Relaxed structures: MgZn4O5

Biaxial strain was applied to MgZn4O5 in the (0001) plane. Positive strain is tensile. Indices refer to the conventional cell of the ordered crystal (R3m). On the cubic axes of the simpler crystal in which Mg and Zn aren't told apart, (0001) is of the type {111}. The atoms and the rest of the lattice relaxed, so that the only stress is the imposed one.

MgZn4O5 (R3m), +1.5% biaxial strain in the (0001) plane, relaxed in PBE (VASP):
{"group": "R3m", "cell": {"a": 3.321, "c": 39.518}, "sites": [["Mg", "3a", 0, 0, 0.8009], ["O", "3a", 0, 0, 0.149], ["O", "3a", 0, 0, 0.3497], ["O", "3a", 0, 0, 0.5494], ["O", "3a", 0, 0, 0.7503], ["O", "3a", 0, 0, 0.9495], ["Zn", "3a", 0, 0, 0.0004], ["Zn", "3a", 0, 0, 0.1999], ["Zn", "3a", 0, 0, 0.4005], ["Zn", "3a", 0, 0, 0.6003]]}

MgZn4O5 (R3m), +3% biaxial strain in the (0001) plane, relaxed in PBE (VASP):
{"group": "R3m", "cell": {"a": 3.37, "c": 39.091}, "sites": [["Mg", "3a", 0, 0, 0.8011], ["O", "3a", 0, 0, 0.1488], ["O", "3a", 0, 0, 0.3493], ["O", "3a", 0, 0, 0.5491], ["O", "3a", 0, 0, 0.75], ["O", "3a", 0, 0, 0.9492], ["Zn", "3a", 0, 0, 0.0008], ["Zn", "3a", 0, 0, 0.2002], ["Zn", "3a", 0, 0, 0.4008], ["Zn", "3a", 0, 0, 0.6006]]}

MgZn4O5 (R3m), +3% biaxial strain in the (0001) plane, other dimensions held, relaxed in PBE (VASP):
{"group": "R3m", "cell": {"a": 3.37, "c": 39.963}, "sites": [["Mg", "3a", 0, 0, 0.8009], ["O", "3a", 0, 0, 0.1492], ["O", "3a", 0, 0, 0.3497], ["O", "3a", 0, 0, 0.5494], ["O", "3a", 0, 0, 0.7503], ["O", "3a", 0, 0, 0.9495], ["Zn", "3a", 0, 0, 0.0004], ["Zn", "3a", 0, 0, 0.1999], ["Zn", "3a", 0, 0, 0.4004], ["Zn", "3a", 0, 0, 0.6003]]}
